Crystal record: AlIn7P8 (P-6m2)

AlIn7P8 was built from AlB7N8 (P-6m2; itself made from BN by substitution) by replacing N by P, then replacing B by In.

VASP relaxed the cell in PBE+D3(BJ), with PBE PAW potentials (Al, P, In_d), a 520 eV cutoff, Gaussian smearing of 0.1 eV.

Computing times, on virtual CPUs of a shared server
Method | k-points | One run
PBE+D3(BJ) (VASP) | 5×5×4 | 3.7 min on 8 CPUs
One run is the wall time to compute the 16-atom cell from scratch, at fixed geometry with those k-points, plus any analysis of its bands, orbitals and charges, which differs between methods.

A machine-learned potential finds that this structure, once disturbed, distorts and gains at least 402 meV per atom. The density of states is a broadened average over interpolated bands, and can be 20% or more from the value at the Fermi level itself. The orbitals' densities at the program's own Fermi level add up to more than the PBE+D3(BJ) density of states. Two such values in three are over 10% too low, and some by half. The formation energy's elemental references include orthorhombic P.

data_AlIn7P8
_symmetry_space_group_name_H-M 'P-6m2'
_symmetry_Int_Tables_number 187
_cell_length_a 8.397
_cell_length_b 8.397
_cell_length_c 7.249
_cell_angle_alpha 90
_cell_angle_beta 90
_cell_angle_gamma 120
loop_
_atom_site_label
_atom_site_fract_x
_atom_site_fract_y
_atom_site_fract_z
In1 0.1662 0.3324 0.5
In2 0.1681 0.3362 0
In3 0.6667 0.3333 0.5
P1 0 0 0
P2 0.3333 0.1666 0.5
P3 0.508 0.0161 0
P4 0.3333 0.6667 0.5
Al1 0.6667 0.3333 0

Property | PBE+D3(BJ)
Formation energy (eV/atom) | 0.282
Volume per atom (Å³) | 27.66
Density of states within 0.4 eV of E_F (states/eV per atom) | 0.09

It has no band gap in PBE+D3(BJ), and the states at the Fermi level are mainly P p and In p. The tight-binding model GFN1-xTB has no result, as it failed a test of convergence.

In PBE+D3(BJ) it is unstable against its elements.